Relaxed structures: Pd2Ge

In Pd2Ge, one Pd atom in 18 (11-fold site) was replaced by Li, In or Sn. All runs used one cell of 27 atoms, in which the atoms and the lattice relaxed.

Pd2Ge (P31m), relaxed in HISS:
{"group": "P31m", "cell": {"a": 6.69, "c": 3.427}, "sites": [["Ge", "1a", 0, 0, 0.9999], ["Ge", "2b", "1/3", "2/3", 0.5009], ["Pd", "3c", 0, 0.3932, 0.9997], ["Pd", "3c", 0, 0.7323, 0.4997]]}

Li substituting for Pd (11-fold site) in Pd2Ge (P31m), 1 in 18, relaxed in r2SCAN:
27
Lattice="3.3403 -5.7855 3.4755 3.3927 5.8106 3.4665 -6.7285 -0.0329 3.4665" pbc="T T T"
Ge -0.026 0.046 3.508
Pd -2.682 0.095 3.455
Pd 1.259 2.37 3.455
Pd 1.299 -2.249 3.565
Ge -0.045 -3.95 5.042
Ge 3.444 -1.936 5.042
Pd -0.947 1.64 5.144
Pd 2.444 -4.233 5.183
Pd -0.906 -1.56 5.243
Pd 1.804 0.005 5.243
Ge -3.358 -1.953 5.267
Pd -4.944 -0.065 5.261
Ge -3.42 1.877 5.297
Ge 3.371 1.932 5.267
Ge 0.084 3.9 5.297
Pd 2.529 4.249 5.261
Pd -1.934 -3.638 6.922
Li 1.322 -2.29 6.859
Pd 4.117 -0.144 6.922
Ge -0.054 0.094 6.91
Pd -2.02 3.499 6.938
Ge -3.299 5.714 6.927
Pd -2.625 0.045 6.964
Pd 1.273 2.295 6.964
Pd -0.824 -1.571 8.58
Pd 1.772 -0.072 8.58
Pd -0.904 1.566 8.759

Li substituting for Pd (11-fold site) in Pd2Ge (P31m), 1 in 18, relaxed in PBEsol:
27
Lattice="3.3518 -5.8055 3.3812 3.3917 5.8249 3.375 -6.7404 -0.0249 3.375" pbc="T T T"
Ge -0.024 0.042 3.441
Pd -2.685 0.077 3.382
Pd 1.276 2.364 3.382
Pd 1.303 -2.257 3.476
Ge -0.039 -3.97 4.915
Ge 3.458 -1.952 4.915
Pd -0.975 1.689 4.988
Pd 2.447 -4.239 5.071
Ge -3.371 -1.953 5.114
Pd -0.92 -1.599 5.099
Pd -4.949 -0.057 5.139
Pd 1.844 -0.003 5.099
Ge 3.377 1.943 5.114
Pd 2.524 4.257 5.139
Ge -3.436 1.894 5.161
Ge 0.078 3.923 5.161
Pd -1.955 -3.662 6.739
Li 1.311 -2.271 6.66
Pd 4.149 -0.138 6.739
Ge -0.059 0.103 6.698
Ge -3.317 5.746 6.747
Pd -2.61 0.04 6.762
Pd 1.27 2.28 6.762
Pd -2.04 3.534 6.757
Pd -0.826 -1.581 8.338
Pd 1.782 -0.075 8.338
Pd -0.916 1.587 8.517

Li substituting for Pd (11-fold site) in Pd2Ge (P31m), 1 in 18, relaxed in HSE06:
27
Lattice="3.3472 -5.7975 3.4251 3.4051 5.8271 3.4185 -6.749 -0.0353 3.4185" pbc="T T T"
Pd -2.696 0.06 3.416
Pd 1.296 2.364 3.416
Pd 1.306 -2.262 3.516
Ge -0.021 0.037 3.471
Ge -0.049 -3.971 4.977
Ge 3.464 -1.943 4.977
Pd -0.966 1.672 5.042
Pd 2.445 -4.235 5.139
Ge -3.371 -1.961 5.19
Pd -0.91 -1.577 5.172
Pd -4.96 -0.069 5.194
Pd 1.821 0 5.172
Ge -3.439 1.884 5.217
Ge 3.384 1.939 5.19
Ge 0.088 3.92 5.217
Pd 2.54 4.261 5.194
Li 1.311 -2.271 6.749
Pd -1.961 -3.648 6.83
Pd 4.14 -0.126 6.83
Ge -0.067 0.117 6.796
Pd -2.027 3.511 6.842
Ge -3.308 5.73 6.838
Pd -2.63 0.046 6.856
Pd 1.275 2.301 6.856
Pd -0.824 -1.57 8.451
Pd 1.772 -0.072 8.451
Pd -0.908 1.572 8.634

Li substituting for Pd (11-fold site) in Pd2Ge (P31m), 1 in 18, relaxed in HISS:
27
Lattice="3.3346 -5.7758 3.4158 3.3981 5.8092 3.4101 -6.7299 -0.0382 3.4101" pbc="T T T"
Pd -2.693 0.053 3.407
Pd 1.301 2.359 3.407
Pd 1.303 -2.258 3.504
Ge -0.021 0.036 3.461
Ge -0.052 -3.959 4.962
Ge 3.455 -1.935 4.962
Pd -0.96 1.664 5.026
Pd 2.438 -4.223 5.126
Ge -3.361 -1.957 5.18
Pd -0.906 -1.564 5.159
Pd -4.95 -0.071 5.18
Pd 1.808 0.002 5.159
Ge -3.429 1.875 5.203
Ge 3.375 1.933 5.18
Ge 0.09 3.907 5.203
Pd 2.536 4.251 5.18
Li 1.306 -2.263 6.73
Pd -1.958 -3.629 6.813
Pd 4.122 -0.119 6.813
Pd -2.628 0.048 6.84
Ge -0.07 0.122 6.78
Pd 1.272 2.301 6.84
Pd -2.016 3.492 6.829
Ge -3.294 5.705 6.821
Pd -0.821 -1.561 8.431
Pd 1.762 -0.069 8.431
Pd -0.902 1.561 8.615

In substituting for Pd (11-fold site) in Pd2Ge (P31m), 1 in 18, relaxed in r2SCAN:
27
Lattice="3.4268 -5.9355 3.3778 3.4409 5.9385 3.3696 -6.8633 -0.0107 3.3696" pbc="T T T"
Pd -2.726 0.015 3.396
Pd 1.35 2.368 3.396
Pd 1.33 -2.304 3.499
Ge -0.019 0.033 3.467
Ge -0.07 -4.132 4.819
Ge 3.614 -2.005 4.819
Pd -1.04 1.802 4.92
Pd 2.493 -4.317 5.107
Ge -3.447 -1.98 5.088
Pd -0.952 -1.65 5.113
Pd 1.905 -0.001 5.113
Ge 3.438 1.995 5.088
Pd -5.047 -0.072 5.152
Ge -3.551 1.893 5.185
Ge 0.136 4.022 5.185
Pd 2.586 4.334 5.152
In 1.325 -2.295 6.6
Pd -2 -3.776 6.731
Pd 4.271 -0.156 6.731
Ge -0.142 0.245 6.679
Ge -3.393 5.877 6.747
Pd -2.644 0.064 6.753
Pd 1.266 2.322 6.753
Pd -2.095 3.628 6.782
Pd -0.801 -1.631 8.302
Pd 1.813 -0.122 8.302
Pd -0.959 1.661 8.554

In substituting for Pd (11-fold site) in Pd2Ge (P31m), 1 in 18, relaxed in PBEsol:
27
Lattice="3.4356 -5.9507 3.2942 3.4357 5.9461 3.2872 -6.8674 -0.0023 3.2872" pbc="T T T"
Pd -0.862 -1.614 1.752
Pd 1.829 -0.06 1.752
Pd -2.716 0.036 3.32
Pd 1.327 2.37 3.32
Pd 1.328 -2.3 3.416
Ge -0.027 0.047 3.398
Ge -0.065 -4.145 4.707
Ge 3.622 -2.016 4.707
Pd -1.057 1.83 4.813
Pd 2.494 -4.319 4.972
Ge -3.452 -1.978 4.956
Pd -0.97 -1.681 4.973
Pd 1.94 -0.001 4.973
Ge 3.439 2 4.956
Ge -3.556 1.902 5.069
Ge 0.131 4.03 5.069
In 1.321 -2.288 6.43
Ge -0.133 0.23 6.502
Pd -2.006 -3.796 6.561
Pd 4.291 -0.161 6.561
Pd -2.62 0.055 6.578
Pd 1.262 2.297 6.578
Pd -2.111 3.657 6.621
Ge -3.407 5.901 6.581
Pd -0.802 -1.649 8.097
Pd 1.829 -0.13 8.097
Pd -0.972 1.683 8.337

In substituting for Pd (11-fold site) in Pd2Ge (P31m), 1 in 18, relaxed in HSE06:
27
Lattice="3.423 -5.9288 3.3567 3.4366 5.933 3.351 -6.8564 -0.0097 3.351" pbc="T T T"
Pd -2.728 0.021 3.375
Ge -0.021 0.036 3.44
Pd 1.346 2.373 3.375
Pd 1.332 -2.308 3.469
Ge -0.071 -4.13 4.785
Ge 3.612 -2.003 4.785
Pd -1.034 1.791 4.9
Pd 2.492 -4.317 5.07
Ge -3.442 -1.978 5.058
Pd -0.945 -1.637 5.08
Pd -5.041 -0.068 5.122
Pd 1.89 0 5.08
Ge 3.434 1.992 5.058
Pd 2.58 4.331 5.122
Ge -3.549 1.893 5.164
Ge 0.135 4.02 5.164
In 1.327 -2.298 6.567
Ge -0.14 0.243 6.644
Pd -1.995 -3.761 6.69
Pd 4.255 -0.152 6.69
Pd -2.644 0.066 6.716
Pd 1.264 2.323 6.716
Pd -2.09 3.62 6.745
Ge -3.39 5.872 6.714
Pd -0.802 -1.622 8.26
Pd 1.806 -0.117 8.26
Pd -0.954 1.652 8.504

In substituting for Pd (11-fold site) in Pd2Ge (P31m), 1 in 18, relaxed in HISS:
27
Lattice="3.41 -5.9063 3.3474 3.4236 5.9113 3.3433 -6.8312 -0.0093 3.3433" pbc="T T T"
Pd -2.725 0.016 3.365
Ge -0.02 0.034 3.427
Pd 1.348 2.368 3.365
Pd 1.33 -2.304 3.457
Ge -0.072 -4.114 4.773
Ge 3.598 -1.995 4.773
Pd -1.025 1.776 4.888
Ge -3.43 -1.97 5.05
Ge 3.421 1.985 5.05
Pd 2.486 -4.306 5.055
Pd -0.937 -1.618 5.069
Pd -5.026 -0.066 5.107
Pd 1.87 0.002 5.069
Ge -3.534 1.888 5.148
Ge 0.132 4.005 5.148
Pd 2.571 4.319 5.107
In 1.324 -2.293 6.551
Ge -0.14 0.243 6.631
Pd -1.986 -3.737 6.673
Pd 4.229 -0.149 6.673
Pd -2.642 0.071 6.702
Pd 1.26 2.324 6.702
Pd -2.078 3.599 6.731
Ge -3.376 5.848 6.7
Pd -0.798 -1.611 8.241
Pd 1.794 -0.114 8.241
Pd -0.946 1.639 8.485

Sn substituting for Pd (11-fold site) in Pd2Ge (P31m), 1 in 18, relaxed in r2SCAN:
27
Lattice="3.4594 -5.9918 3.3398 3.4465 5.982 3.3365 -6.9039 0.0062 3.3365" pbc="T T T"
Pd -0.848 -1.612 1.785
Pd 1.82 -0.072 1.785
Pd -2.746 0.017 3.369
Pd 1.358 2.387 3.369
Pd 1.337 -2.316 3.492
Ge -0.029 0.05 3.455
Ge -0.062 -4.202 4.746
Ge 3.67 -2.047 4.746
Pd -1.076 1.864 4.852
Pd 2.522 -4.368 5.038
Ge -3.478 -1.979 5.033
Ge 3.453 2.023 5.033
Pd -0.973 -1.669 5.07
Pd 1.932 0.008 5.07
Ge -3.588 1.904 5.146
Ge 0.145 4.059 5.146
Sn 1.319 -2.284 6.491
Ge -0.175 0.303 6.6
Pd -1.982 -3.839 6.653
Pd 4.315 -0.203 6.653
Pd -2.659 0.07 6.693
Pd 1.269 2.338 6.693
Pd -2.124 3.678 6.728
Ge -3.425 5.932 6.674
Pd -0.783 -1.653 8.188
Pd 1.823 -0.149 8.188
Pd -0.986 1.708 8.49

Sn substituting for Pd (11-fold site) in Pd2Ge (P31m), 1 in 18, relaxed in PBEsol:
27
Lattice="3.4697 -6.0097 3.2517 3.4391 5.9931 3.2547 -6.9097 0.0182 3.2547" pbc="T T T"
Pd -0.856 -1.622 1.752
Pd 1.833 -0.07 1.752
Pd -2.737 0.047 3.291
Pd 1.328 2.394 3.291
Pd 1.335 -2.312 3.403
Ge -0.039 0.067 3.381
Ge -0.057 -4.214 4.629
Ge 3.678 -2.058 4.629
Pd -1.091 1.89 4.749
Pd 2.521 -4.366 4.899
Ge -3.482 -1.973 4.897
Pd -0.989 -1.699 4.924
Pd 1.965 0.007 4.924
Ge 3.45 2.029 4.897
Ge -3.595 1.917 5.033
Ge 0.137 4.072 5.033
Sn 1.317 -2.281 6.325
Ge -0.164 0.284 6.427
Pd -1.987 -3.854 6.479
Pd 4.331 -0.206 6.479
Pd -2.635 0.064 6.514
Pd 1.262 2.314 6.514
Ge -3.445 5.967 6.51
Pd -2.143 3.713 6.564
Pd -0.787 -1.67 7.986
Pd 1.84 -0.153 7.986
Pd -1.003 1.737 8.27

Sn substituting for Pd (11-fold site) in Pd2Ge (P31m), 1 in 18, relaxed in HSE06:
27
Lattice="3.4572 -5.988 3.3103 3.4466 5.9819 3.3114 -6.9038 0.0062 3.3114" pbc="T T T"
Pd -0.85 -1.613 1.765
Pd 1.822 -0.07 1.765
Pd -2.751 0.017 3.34
Pd 1.36 2.391 3.34
Ge -0.028 0.049 3.417
Pd 1.339 -2.319 3.456
Ge -0.068 -4.203 4.709
Ge 3.674 -2.043 4.709
Pd -1.072 1.857 4.817
Pd 2.52 -4.364 4.996
Ge -3.477 -1.98 4.99
Pd -0.965 -1.658 5.028
Pd 1.918 0.006 5.028
Ge 3.454 2.021 4.99
Ge -3.589 1.904 5.11
Ge 0.145 4.06 5.11
Sn 1.319 -2.285 6.449
Ge -0.175 0.302 6.549
Pd -1.984 -3.821 6.6
Pd 4.301 -0.192 6.6
Pd -2.66 0.075 6.637
Pd 1.265 2.341 6.637
Ge -3.427 5.937 6.631
Pd -2.12 3.672 6.675
Pd -0.784 -1.643 8.13
Pd 1.815 -0.142 8.13
Pd -0.984 1.703 8.422

Sn substituting for Pd (11-fold site) in Pd2Ge (P31m), 1 in 18, relaxed in HISS:
27
Lattice="3.4422 -5.9621 3.3043 3.4421 5.9599 3.3015 -6.8825 -0.001 3.3015" pbc="T T T"
Pd -0.849 -1.606 1.76
Pd 1.816 -0.068 1.76
Pd -2.752 0.007 3.331
Pd 1.37 2.386 3.331
Pd 1.339 -2.319 3.442
Ge -0.024 0.041 3.404
Ge -0.075 -4.187 4.701
Ge 3.663 -2.028 4.701
Pd -1.064 1.842 4.793
Pd 2.511 -4.349 4.995
Ge -3.468 -1.984 4.983
Pd -0.956 -1.648 5.014
Pd 1.906 0.004 5.014
Ge 3.452 2.011 4.983
Ge -3.575 1.895 5.089
Ge 0.146 4.043 5.089
Sn 1.315 -2.278 6.433
Ge -0.173 0.3 6.524
Pd -1.984 -3.797 6.589
Pd 4.28 -0.181 6.589
Pd -2.655 0.074 6.615
Pd 1.264 2.337 6.615
Ge -3.409 5.905 6.62
Pd -2.104 3.644 6.66
Pd -0.78 -1.628 8.111
Pd 1.8 -0.138 8.111
Pd -0.968 1.677 8.4
